Relaxed structures: AgInGa2

In AgInGa2, one Ag atom in 8 was replaced by Li, Zn or Au. All runs used one cell of 32 atoms, in which the atoms and the lattice relaxed.

AgInGa2 (P4/mmm), relaxed in r2SCAN:
{"group": "P4/mmm", "cell": {"a": 3.096, "c": 8.175}, "sites": [["Ag", "1a", 0, 0, 0], ["Ga", "2h", 0.5, 0.5, 0.2215], ["In", "1b", 0, 0, 0.5]]}

AgInGa2 (P4/mmm), relaxed in r2SCAN+SOC:
{"group": "P4/mmm", "cell": {"a": 3.095, "c": 8.171}, "sites": [["Ag", "1a", 0, 0, 0], ["Ga", "2h", 0.5, 0.5, 0.2216], ["In", "1b", 0, 0, 0.5]]}

AgInGa2 (P4/mmm), relaxed in HSE06:
{"group": "P4/mmm", "cell": {"a": 3.122, "c": 8.231}, "sites": [["Ag", "1a", 0, 0, 0], ["Ga", "2h", 0.5, 0.5, 0.2222], ["In", "1b", 0, 0, 0.5]]}

AgInGa2 (P4/mmm), relaxed in HSE12s:
{"group": "P4/mmm", "cell": {"a": 3.123, "c": 8.248}, "sites": [["Ag", "1a", 0, 0, 0], ["Ga", "2h", 0.5, 0.5, 0.2238], ["In", "1b", 0, 0, 0.5]]}

Li substituting for Ag in AgInGa2 (P4/mmm), 1 in 8, relaxed in r2SCAN:
{"group": "I4/mmm", "cell": {"a": 8.727, "c": 16.388}, "sites": [["Ag", "2b", 0, 0, 0.5], ["Ag", "4c", 0, 0.5, 0], ["Ag", "8h", 0.2441, 0.2441, 0], ["Ga", "16n", 0, 0.2483, 0.3903], ["Ga", "16n", 0, 0.2504, 0.1122], ["In", "4d", 0, 0.5, 0.25], ["In", "4e", 0, 0, 0.2484], ["In", "8f", 0.25, 0.25, 0.25], ["Li", "2a", 0, 0, 0]]}

Li substituting for Ag in AgInGa2 (P4/mmm), 1 in 8, relaxed in PBEsol:
{"group": "I4/mmm", "cell": {"a": 8.688, "c": 16.191}, "sites": [["Ag", "2b", 0, 0, 0.5], ["Ag", "4c", 0, 0.5, 0], ["Ag", "8h", 0.2446, 0.2446, 0], ["Ga", "16n", 0, 0.2491, 0.3912], ["Ga", "16n", 0, 0.2497, 0.1111], ["In", "4d", 0, 0.5, 0.25], ["In", "4e", 0, 0, 0.2498], ["In", "8f", 0.25, 0.25, 0.25], ["Li", "2a", 0, 0, 0]]}

Li substituting for Ag in AgInGa2 (P4/mmm), 1 in 8, relaxed in HSE06:
{"group": "I4/mmm", "cell": {"a": 8.804, "c": 16.484}, "sites": [["Ag", "2b", 0, 0, 0.5], ["Ag", "4c", 0, 0.5, 0], ["Ag", "8h", 0.2448, 0.2448, 0], ["Ga", "16n", 0, 0.2489, 0.3897], ["Ga", "16n", 0, 0.2492, 0.1125], ["In", "4d", 0, 0.5, 0.25], ["In", "4e", 0, 0, 0.2498], ["In", "8f", 0.25, 0.25, 0.25], ["Li", "2a", 0, 0, 0]]}

Li substituting for Ag in AgInGa2 (P4/mmm), 1 in 8, relaxed in HSE12s:
{"group": "I4/mmm", "cell": {"a": 8.807, "c": 16.522}, "sites": [["Ag", "2b", 0, 0, 0.5], ["Ag", "4c", 0, 0.5, 0], ["Ag", "8h", 0.2452, 0.2452, 0], ["Ga", "16n", 0, 0.2488, 0.3889], ["Ga", "16n", 0, 0.2493, 0.1132], ["In", "4d", 0, 0.5, 0.25], ["In", "4e", 0, 0, 0.2496], ["In", "8f", 0.25, 0.25, 0.25], ["Li", "2a", 0, 0, 0]]}

Zn substituting for Ag in AgInGa2 (P4/mmm), 1 in 8, relaxed in r2SCAN:
{"group": "I4/mmm", "cell": {"a": 8.748, "c": 16.333}, "sites": [["Ag", "2b", 0, 0, 0.5], ["Ag", "4c", 0, 0.5, 0], ["Ag", "8h", 0.2473, 0.2473, 0.5], ["Ga", "16n", 0, 0.2457, 0.1084], ["Ga", "16n", 0, 0.2503, 0.3877], ["In", "4d", 0, 0.5, 0.25], ["In", "4e", 0, 0, 0.2484], ["In", "8f", 0.25, 0.25, 0.25], ["Zn", "2a", 0, 0, 0]]}

Zn substituting for Ag in AgInGa2 (P4/mmm), 1 in 8, relaxed in PBEsol:
{"group": "I4/mmm", "cell": {"a": 8.719, "c": 16.114}, "sites": [["Ag", "2b", 0, 0, 0.5], ["Ag", "4c", 0, 0.5, 0], ["Ag", "8h", 0.249, 0.249, 0.5], ["Ga", "16n", 0, 0.2481, 0.1087], ["Ga", "16n", 0, 0.2496, 0.3897], ["In", "4d", 0, 0.5, 0.25], ["In", "4e", 0, 0, 0.249], ["In", "8f", 0.25, 0.25, 0.25], ["Zn", "2a", 0, 0, 0]]}

Zn substituting for Ag in AgInGa2 (P4/mmm), 1 in 8, relaxed in HSE06:
{"group": "I4/mmm", "cell": {"a": 8.842, "c": 16.396}, "sites": [["Ag", "2b", 0, 0, 0.5], ["Ag", "4c", 0, 0.5, 0], ["Ag", "8h", 0.2483, 0.2483, 0.5], ["Ga", "16n", 0, 0.2483, 0.1098], ["Ga", "16n", 0, 0.2496, 0.3878], ["In", "4d", 0, 0.5, 0.25], ["In", "4e", 0, 0, 0.2483], ["In", "8f", 0.25, 0.25, 0.25], ["Zn", "2a", 0, 0, 0]]}

Zn substituting for Ag in AgInGa2 (P4/mmm), 1 in 8, relaxed in HSE12s:
{"group": "I4/mmm", "cell": {"a": 8.842, "c": 16.437}, "sites": [["Ag", "2b", 0, 0, 0.5], ["Ag", "4c", 0, 0.5, 0], ["Ag", "8h", 0.2479, 0.2479, 0.5], ["Ga", "16n", 0, 0.2482, 0.1105], ["Ga", "16n", 0, 0.2496, 0.3868], ["In", "4d", 0, 0.5, 0.25], ["In", "4e", 0, 0, 0.2481], ["In", "8f", 0.25, 0.25, 0.25], ["Zn", "2a", 0, 0, 0]]}

Au substituting for Ag in AgInGa2 (P4/mmm), 1 in 8, relaxed in r2SCAN:
{"group": "I4/mmm", "cell": {"a": 8.773, "c": 16.304}, "sites": [["Ag", "2b", 0, 0, 0.5], ["Ag", "4c", 0, 0.5, 0], ["Ag", "8h", 0.2439, 0.2439, 0.5], ["Au", "2a", 0, 0, 0], ["Ga", "16n", 0, 0.2471, 0.1078], ["Ga", "16n", 0, 0.251, 0.3876], ["In", "4d", 0, 0.5, 0.25], ["In", "4e", 0, 0, 0.2487], ["In", "8f", 0.25, 0.25, 0.25]]}

Au substituting for Ag in AgInGa2 (P4/mmm), 1 in 8, relaxed in PBEsol:
{"group": "I4/mmm", "cell": {"a": 8.728, "c": 16.107}, "sites": [["Ag", "2b", 0, 0, 0.5], ["Ag", "4c", 0, 0.5, 0], ["Ag", "8h", 0.2457, 0.2457, 0.5], ["Au", "2a", 0, 0, 0], ["Ga", "16n", 0, 0.2484, 0.1079], ["Ga", "16n", 0, 0.2504, 0.389], ["In", "4d", 0, 0.5, 0.25], ["In", "4e", 0, 0, 0.2489], ["In", "8f", 0.25, 0.25, 0.25]]}

Au substituting for Ag in AgInGa2 (P4/mmm), 1 in 8, relaxed in r2SCAN+SOC:
{"group": "I4/mmm", "cell": {"a": 8.768, "c": 16.294}, "sites": [["Ag", "2b", 0, 0, 0.5], ["Ag", "4c", 0, 0.5, 0], ["Ag", "8h", 0.2436, 0.2436, 0.5], ["Au", "2a", 0, 0, 0], ["Ga", "16n", 0, 0.2464, 0.1076], ["Ga", "16n", 0, 0.2514, 0.3875], ["In", "4d", 0, 0.5, 0.25], ["In", "4e", 0, 0, 0.249], ["In", "8f", 0.25, 0.25, 0.25]]}

Au substituting for Ag in AgInGa2 (P4/mmm), 1 in 8, relaxed in HSE06:
{"group": "I4/mmm", "cell": {"a": 8.843, "c": 16.416}, "sites": [["Ag", "2b", 0, 0, 0.5], ["Ag", "4c", 0, 0.5, 0], ["Ag", "8h", 0.2447, 0.2447, 0.5], ["Au", "2a", 0, 0, 0], ["Ga", "16n", 0, 0.2468, 0.1082], ["Ga", "16n", 0, 0.2509, 0.3875], ["In", "4d", 0, 0.5, 0.25], ["In", "4e", 0, 0, 0.2488], ["In", "8f", 0.25, 0.25, 0.25]]}

Au substituting for Ag in AgInGa2 (P4/mmm), 1 in 8, relaxed in HSE12s:
{"group": "I4/mmm", "cell": {"a": 8.842, "c": 16.455}, "sites": [["Ag", "2b", 0, 0, 0.5], ["Ag", "4c", 0, 0.5, 0], ["Ag", "8h", 0.2447, 0.2447, 0.5], ["Au", "2a", 0, 0, 0], ["Ga", "16n", 0, 0.2464, 0.1089], ["Ga", "16n", 0, 0.2512, 0.3867], ["In", "4d", 0, 0.5, 0.25], ["In", "4e", 0, 0, 0.2492], ["In", "8f", 0.25, 0.25, 0.25]]}
